Relaxed structures: PdAg3

In PdAg3, every Ag atom was replaced by Zn or Au. Each began in the structure of PdAg3, and the atoms and the lattice relaxed within its symmetry.

PdAg3 (P-6m2), relaxed in PBEsol (VASP):
{"group": "P-6m2", "cell": {"a": 2.815, "c": 9.357}, "sites": [["Ag", "1e", "2/3", "1/3", 0], ["Ag", "2h", "1/3", "2/3", 0.2552], ["Pd", "1f", "2/3", "1/3", 0.5]]}

PdAg3 (P-6m2), relaxed in WC (GPAW):
{"group": "P-6m2", "cell": {"a": 2.823, "c": 9.381}, "sites": [["Ag", "1e", "2/3", "1/3", 0], ["Ag", "2h", "1/3", "2/3", 0.2551], ["Pd", "1f", "2/3", "1/3", 0.5]]}

PdAg3 (P-6m2), relaxed in r2SCAN+rVV10 (VASP):
{"group": "P-6m2", "cell": {"a": 2.837, "c": 9.416}, "sites": [["Ag", "1e", "2/3", "1/3", 0], ["Ag", "2h", "1/3", "2/3", 0.2554], ["Pd", "1f", "2/3", "1/3", 0.5]]}

PdAg3 (P-6m2), relaxed in LDA (SIESTA):
{"group": "P-6m2", "cell": {"a": 2.787, "c": 9.259}, "sites": [["Ag", "1e", "2/3", "1/3", 0], ["Ag", "2h", "1/3", "2/3", 0.2554], ["Pd", "1f", "2/3", "1/3", 0.5]]}

PdZn3 (P-6m2), relaxed in PBEsol (VASP):
{"group": "P-6m2", "cell": {"a": 2.795, "c": 8.373}, "sites": [["Pd", "1f", "2/3", "1/3", 0.5], ["Zn", "1e", "2/3", "1/3", 0], ["Zn", "2h", "1/3", "2/3", 0.2559]]}

PdZn3 (P-6m2), relaxed in WC (GPAW):
{"group": "P-6m2", "cell": {"a": 2.807, "c": 8.344}, "sites": [["Pd", "1f", "2/3", "1/3", 0.5], ["Zn", "1e", "2/3", "1/3", 0], ["Zn", "2h", "1/3", "2/3", 0.2553]]}

PdZn3 (P-6m2), relaxed in r2SCAN+rVV10 (VASP):
{"group": "P-6m2", "cell": {"a": 2.802, "c": 8.386}, "sites": [["Pd", "1f", "2/3", "1/3", 0.5], ["Zn", "1e", "2/3", "1/3", 0], ["Zn", "2h", "1/3", "2/3", 0.2556]]}

PdZn3 (P-6m2), relaxed in LDA (SIESTA):
{"group": "P-6m2", "cell": {"a": 2.726, "c": 8.308}, "sites": [["Pd", "1f", "2/3", "1/3", 0.5], ["Zn", "1e", "2/3", "1/3", 0], ["Zn", "2h", "1/3", "2/3", 0.2545]]}

PdAu3 (P-6m2), relaxed in PBEsol (VASP) (doubtful):
{"group": "P-6m2", "cell": {"a": 2.824, "c": 9.494}, "sites": [["Au", "1e", "2/3", "1/3", 0], ["Au", "2h", "1/3", "2/3", 0.2574], ["Pd", "1f", "2/3", "1/3", 0.5]]}

PdAu3 (P-6m2), relaxed in WC (GPAW):
{"group": "P-6m2", "cell": {"a": 2.847, "c": 9.544}, "sites": [["Au", "1e", "2/3", "1/3", 0], ["Au", "2h", "1/3", "2/3", 0.2578], ["Pd", "1f", "2/3", "1/3", 0.5]]}

PdAu3 (P-6m2), relaxed in r2SCAN+rVV10 (VASP):
{"group": "P-6m2", "cell": {"a": 2.842, "c": 9.576}, "sites": [["Au", "1e", "2/3", "1/3", 0], ["Au", "2h", "1/3", "2/3", 0.2581], ["Pd", "1f", "2/3", "1/3", 0.5]]}

PdAu3 (P-6m2), relaxed in LDA (SIESTA):
{"group": "P-6m2", "cell": {"a": 2.809, "c": 9.404}, "sites": [["Au", "1e", "2/3", "1/3", 0], ["Au", "2h", "1/3", "2/3", 0.2581], ["Pd", "1f", "2/3", "1/3", 0.5]]}

PdZn3 (P-6m2), held on the lattice of PdAg3, relaxed in PBEsol (VASP):
{"group": "P-6m2", "cell": {"a": 2.815, "c": 9.357}, "sites": [["Pd", "1f", "2/3", "1/3", 0.5], ["Zn", "1e", "2/3", "1/3", 0], ["Zn", "2h", "1/3", "2/3", 0.2724]]}

PdZn3 (P-6m2), held on the lattice of PdAg3, relaxed in WC (GPAW):
{"group": "P-6m2", "cell": {"a": 2.823, "c": 9.381}, "sites": [["Pd", "1f", "2/3", "1/3", 0.5], ["Zn", "1e", "2/3", "1/3", 0], ["Zn", "2h", "1/3", "2/3", 0.2731]]}

PdZn3 (P-6m2), held on the lattice of PdAg3, relaxed in r2SCAN+rVV10 (VASP):
{"group": "P-6m2", "cell": {"a": 2.836, "c": 9.417}, "sites": [["Pd", "1f", "2/3", "1/3", 0.5], ["Zn", "1e", "2/3", "1/3", 0], ["Zn", "2h", "1/3", "2/3", 0.2729]]}

PdZn3 (P-6m2), held on the lattice of PdAg3, relaxed in LDA (SIESTA):
{"group": "P-6m2", "cell": {"a": 2.787, "c": 9.259}, "sites": [["Pd", "1f", "2/3", "1/3", 0.5], ["Zn", "1e", "2/3", "1/3", 0], ["Zn", "2h", "1/3", "2/3", 0.2681]]}
